Relaxed structures: Bi4SeS

In Bi4SeS, every Bi atom was replaced by As or Sb. Each began in the structure of Bi4SeS, and the atoms and the lattice relaxed within its symmetry.

Bi4SeS (P-3m1), relaxed in r2SCAN+D3(BJ) (VASP):
{"group": "P-3m1", "cell": {"a": 4.162, "c": 23.965}, "sites": [["Bi", "2c", 0, 0, 0.1333], ["Bi", "2d", "1/3", "2/3", 0.055], ["Bi", "2d", "1/3", "2/3", 0.3001], ["Bi", "2d", "1/3", "2/3", 0.5395], ["S", "2c", 0, 0, 0.3626], ["Se", "2d", "1/3", "2/3", 0.7725]]}

Bi4SeS (P-3m1), relaxed in r2SCAN+rVV10 (VASP):
{"group": "P-3m1", "cell": {"a": 4.166, "c": 23.975}, "sites": [["Bi", "2c", 0, 0, 0.1336], ["Bi", "2d", "1/3", "2/3", 0.0549], ["Bi", "2d", "1/3", "2/3", 0.3003], ["Bi", "2d", "1/3", "2/3", 0.5398], ["S", "2c", 0, 0, 0.3629], ["Se", "2d", "1/3", "2/3", 0.7723]]}

Bi4SeS (P-3m1), relaxed in vdW-DF (SIESTA):
{"group": "P-3m1", "cell": {"a": 4.329, "c": 24.86}, "sites": [["Bi", "2c", 0, 0, 0.1348], ["Bi", "2d", "1/3", "2/3", 0.0583], ["Bi", "2d", "1/3", "2/3", 0.3021], ["Bi", "2d", "1/3", "2/3", 0.5391], ["S", "2c", 0, 0, 0.3639], ["Se", "2d", "1/3", "2/3", 0.769]]}

As4SeS (P-3m1), relaxed in r2SCAN+D3(BJ) (VASP):
{"group": "P-3m1", "cell": {"a": 3.626, "c": 22.709}, "sites": [["As", "2c", 0, 0, 0.1147], ["As", "2d", "1/3", "2/3", 0.0558], ["As", "2d", "1/3", "2/3", 0.3026], ["As", "2d", "1/3", "2/3", 0.5293], ["S", "2c", 0, 0, 0.3666], ["Se", "2d", "1/3", "2/3", 0.7668]]}

As4SeS (P-3m1), relaxed in PBE+D3(BJ) (VASP) (doubtful: it relaxed to a cell whose proportions differ from the given one's by over 8%):
{"group": "P-3m1", "cell": {"a": 3.672, "c": 21.159}, "sites": [["As", "2c", 0, 0, 0.1177], ["As", "2d", "1/3", "2/3", 0.0533], ["As", "2d", "1/3", "2/3", 0.3], ["As", "2d", "1/3", "2/3", 0.5319], ["S", "2c", 0, 0, 0.3686], ["Se", "2d", "1/3", "2/3", 0.7758]]}

As4SeS (P-3m1), relaxed in r2SCAN+rVV10 (VASP):
{"group": "P-3m1", "cell": {"a": 3.634, "c": 22.841}, "sites": [["As", "2c", 0, 0, 0.1148], ["As", "2d", "1/3", "2/3", 0.056], ["As", "2d", "1/3", "2/3", 0.3025], ["As", "2d", "1/3", "2/3", 0.5292], ["S", "2c", 0, 0, 0.3663], ["Se", "2d", "1/3", "2/3", 0.7666]]}

As4SeS (P-3m1), relaxed in vdW-DF (SIESTA):
{"group": "P-3m1", "cell": {"a": 3.805, "c": 24.274}, "sites": [["As", "2c", 0, 0, 0.1182], ["As", "2d", "1/3", "2/3", 0.0615], ["As", "2d", "1/3", "2/3", 0.3085], ["As", "2d", "1/3", "2/3", 0.5282], ["S", "2c", 0, 0, 0.3706], ["Se", "2d", "1/3", "2/3", 0.7588]]}

Sb4SeS (P-3m1), relaxed in r2SCAN+D3(BJ) (VASP):
{"group": "P-3m1", "cell": {"a": 4.094, "c": 22.482}, "sites": [["S", "2c", 0, 0, 0.3666], ["Sb", "2c", 0, 0, 0.1275], ["Sb", "2d", "1/3", "2/3", 0.0547], ["Sb", "2d", "1/3", "2/3", 0.302], ["Sb", "2d", "1/3", "2/3", 0.5356], ["Se", "2d", "1/3", "2/3", 0.7701]]}

Sb4SeS (P-3m1), relaxed in PBE+D3(BJ) (VASP):
{"group": "P-3m1", "cell": {"a": 4.078, "c": 22.076}, "sites": [["S", "2c", 0, 0, 0.3672], ["Sb", "2c", 0, 0, 0.1287], ["Sb", "2d", "1/3", "2/3", 0.0523], ["Sb", "2d", "1/3", "2/3", 0.3009], ["Sb", "2d", "1/3", "2/3", 0.5371], ["Se", "2d", "1/3", "2/3", 0.7745]]}

Sb4SeS (P-3m1), relaxed in vdW-DF (SIESTA):
{"group": "P-3m1", "cell": {"a": 4.26, "c": 23.914}, "sites": [["S", "2c", 0, 0, 0.3691], ["Sb", "2c", 0, 0, 0.1291], ["Sb", "2d", "1/3", "2/3", 0.0603], ["Sb", "2d", "1/3", "2/3", 0.3057], ["Sb", "2d", "1/3", "2/3", 0.534], ["Se", "2d", "1/3", "2/3", 0.7637]]}

Sb4SeS (P-3m1), held on the lattice of Bi4SeS, relaxed in r2SCAN+D3(BJ) (VASP):
{"group": "P-3m1", "cell": {"a": 4.163, "c": 23.947}, "sites": [["S", "2c", 0, 0, 0.3715], ["Sb", "2c", 0, 0, 0.1296], ["Sb", "2d", "1/3", "2/3", 0.0628], ["Sb", "2d", "1/3", "2/3", 0.3107], ["Sb", "2d", "1/3", "2/3", 0.5331], ["Se", "2d", "1/3", "2/3", 0.7552]]}

Sb4SeS (P-3m1), held on the lattice of Bi4SeS, relaxed in PBE+D3(BJ) (VASP):
{"group": "P-3m1", "cell": {"a": 4.137, "c": 23.766}, "sites": [["S", "2c", 0, 0, 0.3676], ["Sb", "2c", 0, 0, 0.1287], ["Sb", "2d", "1/3", "2/3", 0.059], ["Sb", "2d", "1/3", "2/3", 0.3047], ["Sb", "2d", "1/3", "2/3", 0.5346], ["Se", "2d", "1/3", "2/3", 0.7648]]}

Sb4SeS (P-3m1), held on the lattice of Bi4SeS, relaxed in vdW-DF (SIESTA):
{"group": "P-3m1", "cell": {"a": 4.328, "c": 24.857}, "sites": [["S", "2c", 0, 0, 0.3734], ["Sb", "2c", 0, 0, 0.132], ["Sb", "2d", "1/3", "2/3", 0.0668], ["Sb", "2d", "1/3", "2/3", 0.3124], ["Sb", "2d", "1/3", "2/3", 0.5323], ["Se", "2d", "1/3", "2/3", 0.753]]}
